Sn2AlTaO6 (R-3)

This crystal was built from Pb2AlTaO6 (R-3; itself made from Ba2BiTaO6 by substitution) by replacing Pb by Sn.

We optimised the atoms and lattice with plane-wave PBEsol in our DFT code, keeping the symmetry. For comparison we relaxed it with the hybrid HSE06 (our DFT code) and the machine-learned potential MACE-MPA-0.

Computing times, on virtual CPUs of a shared AMD EPYC server
Method | k-points | One run
PBEsol (our DFT code) | 6×6×6 | 14 s on 1 CPU
rMS-RPBEl (VASP) | 6×6×6 | not given
r2SCAN (VASP) | 6×6×6 | not given
HSE06 (our DFT code) | 3×3×3 | 21 s on 1 CPU
MACE-MPA-0 | n/a | under 1 s on 1 CPU
One run is the wall time to compute the 10-atom cell from scratch, at fixed geometry with those k-points, plus any analysis of its bands, orbitals and charges, which differs between methods. Semilocal runs correct the energies, forces and stresses of HSE06 (our DFT code) for a coarse k-mesh, and a single run's time leaves them out.

A machine-learned potential finds that this structure, once disturbed, distorts and gains at least 31 meV per atom. The HSE06 k-mesh is coarse, which can put its gap about 0.05 eV off.

The crystal is trigonal (R-3). Its primitive cell in extended XYZ format, in Å:
10
Lattice="2.7616 1.5944 4.4701 -2.7616 1.5944 4.4701 0 -3.1889 4.4701" pbc="T T T"
O 1.52 0.657 5.602
O -0.191 -1.645 5.602
O -1.329 0.988 5.602
O -1.52 -0.657 7.808
O 1.329 -0.988 7.808
O 0.191 1.645 7.808
Al 0 0 0
Ta 0 0 6.705
Sn 0 0 10.194
Sn 0 0 3.216

Ta has 6 O at 1.99 Å; Al has 6 O at 1.92 Å; Sn has 6 O at 2.57 to 2.60 Å.

Band gap (eV): PBEsol gives 1.82, HSE06 gives 2.76
Formation energy (eV/atom): PBEsol gives −2.200, HSE06 gives −2.112, MACE-MPA-0 gives −2.289
Volume per atom (Å³): PBEsol gives 11.81, HSE06 gives 11.99, MACE-MPA-0 gives 12.27
Bulk modulus (GPa): PBEsol gives 157, HSE06 gives 143
Harmonic-mean electron mass (m_e): PBEsol gives 0.531, HSE06 gives 0.301
Harmonic-mean hole mass (m_e): PBEsol gives 0.42, HSE06 gives 0.43

In PBEsol the gap is indirect; the valence edge is mainly O p and Sn s; the conduction edge is mainly Sn p and Ta d.

At 0 K, PBEsol finds it unstable, with imaginary vibration at the zone centre (down to 101i cm⁻¹). Local-orbital PBEsol in the program CP2K relaxes the crystal into a higher symmetry, or very nearly so.